Relaxed structures: SbFeO3

Shear strain was applied to SbFeO3 between [11-20] and [0001]. The strain is the decrease of the right angle between them, in hundredths of a radian. Indices refer to the conventional cell of the ordered crystal (R3c). Only the atoms relaxed in the strained cells.

SbFeO3 (R3c), +0.75% shear strain between [11-20] and [0001], spin-polarized, relaxed in PBEsol (Quantum ESPRESSO):
10
Lattice="2.7626 -4.5995 -1.6049 -0.0172 -4.61 3.2098 -2.797 -4.6204 -1.6049" pbc="T T T"
O -1.347 -6.197 -2.077
O 1.107 -8.49 -1.023
O -1.479 -8.498 -0.474
O 2.443 -6.177 -0.111
Fe -0.041 -10 0.002
Sb -0.033 -7.07 -0.003
Fe -0.015 -3.085 -0.002
Sb -0.007 -0.155 0.003
O 0.287 -8.497 1.494
O -1.156 -6.194 2.192

SbFeO3 (R3c), +1.5% shear strain between [11-20] and [0001], spin-polarized, relaxed in PBEsol (Quantum ESPRESSO):
10
Lattice="2.7454 -4.589 -1.6049 -0.0344 -4.61 3.2098 -2.8142 -4.6309 -1.6049" pbc="T T T"
O -1.365 -6.205 -2.076
O 1.078 -8.485 -1.026
O -1.506 -8.501 -0.475
O 2.422 -6.165 -0.111
Fe -0.082 -10 0.004
Sb -0.065 -7.07 -0.007
Fe -0.03 -3.085 -0.004
Sb -0.014 -0.155 0.006
O 0.257 -8.498 1.494
O -1.176 -6.199 2.194

SbFeO3 (R3c), +2.25% shear strain between [11-20] and [0001], spin-polarized, relaxed in PBEsol (Quantum ESPRESSO):
10
Lattice="2.7281 -4.5785 -1.6049 -0.0516 -4.61 3.2098 -2.8314 -4.6414 -1.6049" pbc="T T T"
O -1.383 -6.213 -2.075
O 1.049 -8.48 -1.028
O -1.534 -8.503 -0.475
O 2.402 -6.153 -0.111
Fe -0.122 -10 0.006
Sb -0.098 -7.069 -0.01
Fe -0.045 -3.085 -0.005
Sb -0.02 -0.154 0.009
O 0.228 -8.5 1.494
O -1.196 -6.204 2.196
